Tetragonal Nb9Ni4Ge from first principles

The starting structure is Materials Project mp-1193661.

Method
VASP relaxed the atoms and the lattice in PBE, with PBE PAW potentials (Ni_pv, Ge_d, Nb_pv), a 520 eV cutoff, Gaussian smearing of 0.1 eV and 5×5×5 k-points along the computed cell's own vectors. The spins are collinear and spin–orbit coupling is left out, so no moment has an orbital part. An atom's moment is the part within a sphere round it, so the atoms' moments needn't add up to the cell's.

Computing times, on virtual CPUs of a shared server
Method | k-points | Work | Runs | Total CPU time
PBE (VASP) | 5×5×5 | 1 cell of 28 atoms, relaxed | 4 | 16 h
A total includes any relaxation, mostly from another method's geometry, and further runs for band edges, spin states, other properties or references, whose cells and meshes can differ.

The PBE formation energy is against the pure elements, each relaxed by the same method, and has no fitted corrections. In a test on known compounds, such values lay typically 0.05 eV per atom from measured enthalpies, and over 0.18 in one case of ten. It doesn't show whether the crystal is stable against other compounds.

Structure
The crystal is tetragonal, I4/mcm (No. 140), with a = 13.235 Å, c = 5.073 Å. These and the sites are of the conventional cell, and the computed one has 28 atoms.

Element | Site | Position | Spin moment in PBE (μB)
Ni | 8e | 1/4, 1/4, 1/4 | 0.00
Ni | 8h | 0.3695, 0.1305, 0 | 0.00
Ge | 4a | 0, 0, 1/4 | 0.00
Nb | 4b | 0, 1/2, 1/4 | 0.00
Nb | 16k | 0.0687, 0.2932, 0 | 0.00
Nb | 16k | 0.1641, 0.0855, 0 | 0.00

Results
Property | Method and value
Net spin moment of the 28-atom cell | PBE gives 0.00 μB
Formation energy | PBE gives −0.214 eV/atom
Volume | PBE gives 15.87 Å³ per atom

In PBE the state given has no atom with a moment of 0.1 μB or more, and no gap or one of under 0.1 eV. Its spins started with sizes of 1.5 μB on Ni. The crystal was first relaxed from a start with parallel spins, and two other patterns of signs were then tried at that geometry. Both ended with much the same moments as the first. An order that wasn't tried may lie lower. The relaxation kept the symmetry of the atoms and their starting spins. Any distortions of under 0.02 Å were then averaged out.